Relaxed structures: Ag11SnP4Se16

A second Sn atom was put on Ag sites at different distances from the first, in Sn-doped Ag3PSe4. All runs used one cell of 32 atoms, in which the atoms and the lattice relaxed.

Ag11SnP4Se16 (Cm), relaxed in PBEsol:
{"group": "Cm", "cell": {"a": 13.444, "b": 16.589, "c": 9.437, "beta": 133.57}, "sites": [["Ag", "2a", 0.0178, 0.5, 0.0464], ["Ag", "4b", 0.1806, 0.2749, 0.8926], ["Ag", "4b", 0.3192, 0.3774, 0.664], ["Ag", "4b", 0.3195, 0.1198, 0.7378], ["Ag", "4b", 0.3695, 0.1071, 0.3124], ["Ag", "4b", 0.3808, 0.3784, 0.2829], ["P", "2a", 0.1305, 0, 0.8111], ["P", "2a", 0.1519, 0.5, 0.832], ["P", "4b", 0.0739, 0.2637, 0.1725], ["Se", "2a", 0.3499, 0, 0.1035], ["Se", "2a", 0.3917, 0.5, 0.1249], ["Se", "2a", 0.412, 0, 0.6832], ["Se", "2a", 0.4857, 0.5, 0.8557], ["Se", "4b", 0.1008, 0.1176, 0.6706], ["Se", "4b", 0.1257, 0.3905, 0.6622], ["Se", "4b", 0.1893, 0.3822, 0.2899], ["Se", "4b", 0.2316, 0.1698, 0.3793], ["Se", "4b", 0.4266, 0.2377, 0.2117], ["Se", "4b", 0.4738, 0.2476, 0.8623], ["Sn", "2a", 0.1526, 0, 0.2671]]}

Ag11SnP4Se16 (Cm), relaxed in r2SCAN:
{"group": "Cm", "cell": {"a": 13.633, "b": 16.846, "c": 9.539, "beta": 133.17}, "sites": [["Ag", "2a", 0.017, 0.5, 0.0432], ["Ag", "4b", 0.1822, 0.2774, 0.8937], ["Ag", "4b", 0.321, 0.1218, 0.7359], ["Ag", "4b", 0.3229, 0.378, 0.6726], ["Ag", "4b", 0.3733, 0.1124, 0.3083], ["Ag", "4b", 0.3797, 0.3823, 0.289], ["P", "2a", 0.1369, 0, 0.819], ["P", "2a", 0.1409, 0.5, 0.8183], ["P", "4b", 0.0749, 0.2627, 0.1745], ["Se", "2a", 0.3495, 0, 0.1038], ["Se", "2a", 0.3849, 0.5, 0.1174], ["Se", "2a", 0.4109, 0, 0.6797], ["Se", "2a", 0.4942, 0.5, 0.8643], ["Se", "4b", 0.1045, 0.1137, 0.6746], ["Se", "4b", 0.1238, 0.3924, 0.6599], ["Se", "4b", 0.1861, 0.3795, 0.2916], ["Se", "4b", 0.2252, 0.1677, 0.3654], ["Se", "4b", 0.4289, 0.2425, 0.2094], ["Se", "4b", 0.4786, 0.2477, 0.8709], ["Sn", "2a", 0.1381, 0, 0.2629]]}

Ag5SnP2Se8 (P1), close pair, relaxed in PBEsol:
32
Lattice="-0.0074 -7.1939 -6.8527 0.1485 6.8786 -6.5221 8.3207 -0.0609 -6.7753" pbc="T T T"
P 8.366 0.646 -16.555
Se 8.321 2.157 -14.27
Se 6.485 -2.262 -14.05
Se 4.249 0.628 -13.925
Ag 6.325 -4.845 -13.504
Ag 8.36 -0.416 -13.463
P 4.511 -1.481 -13.264
Ag 6.344 1.601 -12.716
Se 0.204 -1.25 -11.159
Se 4.596 -1.561 -10.982
Se 6.243 -5.393 -10.941
Se 4.165 5.324 -10.833
Se 1.747 2.108 -10.566
Se 1.96 -4.705 -10.433
Se 6.419 2.174 -10.23
Ag 3.928 -6.416 -10.027
Ag 2.297 -2.089 -9.906
Ag 6.551 4.791 -9.861
Sn 6.866 -2.963 -9.828
Ag 3.69 0.574 -9.8
Ag 1.993 4.539 -9.499
Se 0.124 -6.015 -7.608
Se 1.973 -2.111 -7.328
Se 5.506 -2.757 -7.245
Se 4.156 0.805 -7.243
Se 2.981 4.23 -7.08
Sn 0.23 5.195 -6.953
Ag 2.082 -4.633 -6.59
P 3.947 -1.327 -6.549
Ag 2.064 1.684 -6.016
Se 0.205 -0.597 -4.04
P 0.096 1.38 -2.991

Ag5SnP2Se8 (P1), middle pair, relaxed in PBEsol:
32
Lattice="0.1074 -6.8986 -6.7731 0.2191 6.9302 -6.7805 8.4037 0.088 -6.9797" pbc="T T T"
Se 8.506 -0.843 -18.296
Ag 6.561 -1.72 -16.801
Se 8.422 -5.808 -14.369
Sn 8.543 5.11 -14.272
Se 6.668 -1.931 -14.188
Se 4.717 1.107 -14.111
P 4.695 -1.054 -13.526
Ag 6.394 -4.442 -13.437
Ag 6.956 2.025 -12.912
Se 4.336 -1.366 -11.32
Se 4.126 5.599 -11.259
Se 2.038 2.217 -10.965
Se 6.628 -4.612 -10.859
Se 8.079 -0.603 -10.934
Se 6.44 2.505 -10.439
Ag 4.239 1.028 -10.301
Ag 1.792 4.655 -10.266
Ag 2.012 -2.2 -10.183
Se 1.986 -4.817 -10.113
P 0.307 1.013 -10.03
Ag 4.718 -6.104 -9.938
Ag 6.423 -2.22 -9.817
P 8.257 1.351 -9.808
Se 3.091 4.625 -7.901
Se 4.399 0.787 -7.665
Se 5.5 -2.725 -7.463
Se 2.058 -2.004 -7.502
Se 0.725 2.136 -7.256
Ag 2.22 -4.563 -6.813
P 4.019 -1.216 -6.736
Ag 0.249 -0.329 -6.563
Sn 3.028 2.585 -5.897

Ag5SnP2Se8 (P1), middle pair, relaxed in r2SCAN:
32
Lattice="0.163 -6.9772 -7.0702 0.2591 6.8988 -6.9665 8.5608 0.0214 -7.2834" pbc="T T T"
Se 8.804 -0.958 -19.012
Ag 5.394 0.732 -17.372
Ag 7.002 -1.925 -17.328
Se 8.643 -5.85 -15.056
Se 4.904 0.911 -14.772
Se 6.885 -2.085 -14.684
Sn 8.764 5.137 -14.718
P 4.877 -1.232 -14.173
Ag 6.487 -4.697 -13.99
Ag 7.012 1.965 -13.373
Se 4.202 -1.489 -12.06
Se 4.467 5.613 -11.727
Se 6.953 -4.587 -11.405
Se 2.246 2.091 -11.334
Se 8.278 -0.824 -11.132
Se 6.634 2.359 -10.844
Ag 4.49 0.761 -10.722
Se 2.004 -4.937 -10.608
P 0.444 0.985 -10.464
Ag 6.087 -2.167 -10.362
P 8.46 1.223 -10.214
Ag 1.633 -2.364 -10.07
Se 3.235 4.551 -8.274
Se 4.386 0.732 -8.003
Se 5.674 -2.651 -7.826
Se 2.136 -2.1 -7.499
Se 0.64 2.115 -7.47
Ag 2.41 -4.796 -7.011
P 4.147 -1.251 -7.003
Ag 0.27 -0.329 -6.507
Sn 2.961 2.523 -6.238
Ag 1.863 -2.259 -3.92

Ag5SnP2Se8 (P1), far pair, relaxed in PBEsol:
32
Lattice="-0.226 -7.1785 -6.6054 -0.0271 7.1589 -6.5822 8.0299 0.1151 -6.4327" pbc="T T T"
Ag 5.854 -1.679 -16.4
Se 6.142 -1.639 -13.8
Se 7.762 -6.015 -13.668
Se 7.847 2.39 -13.734
Se 3.703 0.921 -13.633
Sn 5.503 -4.477 -13.099
P 4.075 -1.186 -12.975
Ag 5.709 1.829 -12.247
Se -0.045 -0.974 -11.077
Se 3.933 -1.324 -10.738
Se 3.682 5.743 -10.683
Se 6.206 -4.774 -10.341
Se 7.783 -0.575 -10.275
Se 1.716 2.444 -10.277
Se 1.706 -4.929 -10.022
Ag 3.981 1.171 -9.966
Se 6.148 2.684 -9.807
Ag 1.675 -2.312 -9.728
Ag 4.238 -6.321 -9.64
P -0.031 1.178 -9.48
Ag 5.995 -2.321 -9.432
Ag 1.488 4.888 -9.405
P 7.985 1.448 -9.311
Se 3.829 0.643 -7.272
Se 2.982 4.397 -7.214
Se 1.692 -2.166 -7.084
Se 5.273 -2.805 -6.99
Sn -0.003 5.214 -6.954
P 3.678 -1.386 -6.352
Ag -0.034 -0.174 -6.374
Ag 1.638 -4.647 -6.275
Ag 1.998 1.933 -5.956

Ag5SnP2Se8 (P1), far pair, relaxed in r2SCAN:
32
Lattice="-0.2323 -7.3443 -6.6322 -0.0086 7.3846 -6.6752 8.1719 0.16 -6.502" pbc="T T T"
Ag 5.99 -1.737 -16.502
Ag 4.508 0.866 -16.389
Se 8.033 2.5 -13.861
Se 7.889 -6.048 -13.824
Se 6.226 -1.69 -13.839
Se 3.77 0.904 -13.802
Sn 5.643 -4.58 -13.109
P 4.145 -1.179 -13.095
Ag 5.748 1.958 -12.437
Se -0.091 -1.076 -11.24
Se 3.947 -1.258 -10.873
Se 3.787 5.984 -10.842
Se 6.371 -4.779 -10.367
Se 7.897 -0.45 -10.385
Se 1.779 2.67 -10.338
Se 1.649 -5.041 -10.091
Ag 4.017 1.263 -10.051
Se 6.261 2.764 -9.959
Ag 1.66 -2.36 -9.828
Ag 6.043 -2.243 -9.57
P 0.054 1.429 -9.51
Ag 1.522 5.189 -9.526
P 8.092 1.566 -9.441
Se 3.986 0.624 -7.289
Se 3.051 4.619 -7.312
Se 5.333 -2.809 -7.084
Se 1.779 -2.177 -7.128
Sn -0.009 5.386 -7.03
Ag -0.031 -0.173 -6.482
P 3.763 -1.41 -6.402
Ag 1.653 -4.714 -6.287
Ag 2.085 1.882 -6.009
